W2TiMoSi8 (P-1)

W2TiMoSi8 was built from WMoSi4 (C2/m; itself made from WSi2 by substitution) by replacing 50% of the Mo by Ti in an ordered pattern.

How was it computed?
VASP relaxed the cell in PBE, with PBE PAW potentials (Si, Ti_sv, Mo_sv, W_sv), a 450 eV cutoff, Gaussian smearing of 0.1 eV. A copy was also relaxed with the machine-learned potential MACE-MPA-0.

Computing times, on virtual CPUs of a shared server
Method | k-points | One run
PBE (VASP) | 7×5×5 | not given
SCAN (GPAW) | 7×5×5 | 6.7 min on 8 CPUs
MACE-MPA-0 | n/a | under 1 s on 1 CPU
One run is the wall time to compute the 12-atom cell from scratch, at fixed geometry with those k-points, plus any analysis of its bands, orbitals and charges, which differs between methods.

The density of states is a broadened average over interpolated bands, and can be 20% or more from the value at the Fermi level itself.

Where are the atoms?
The crystal is triclinic (P-1). Its primitive cell in extended XYZ format, in Å:
12
Lattice="-4.2794 -1.6176 -0.0215 -1.8276 1.6233 -5.9751 4.2802 -4.8549 0.0268" pbc="T T T"
Si 1.847 -4.847 -0.978
Si -2.459 -3.232 -1.004
Si -0.603 -4.854 -1.968
Si -0.603 -1.619 -1.994
Si -1.224 0.005 -4.001
Si -1.224 -3.231 -3.976
Si -3.674 -0.002 -4.992
Si 0.632 -1.617 -4.966
Ti 0 0 0
Mo 0 -3.236 0.003
W 1.232 -3.231 -2.985
W -3.059 -1.618 -2.984

What does the calculation predict?
Property | PBE | MACE-MPA-0
Formation energy (eV/atom) | −0.402 | −0.434
Volume per atom (Å³) | 13.77 | 13.50
Bulk modulus (GPa) | n/a | 239
Density of states within 0.4 eV of E_F (states/eV per atom) | 0.29 | n/a

It has no band gap in PBE.

What is known of its stability?
At 0 K, MACE-MPA-0 finds no imaginary vibration in a supercell of 24 atoms.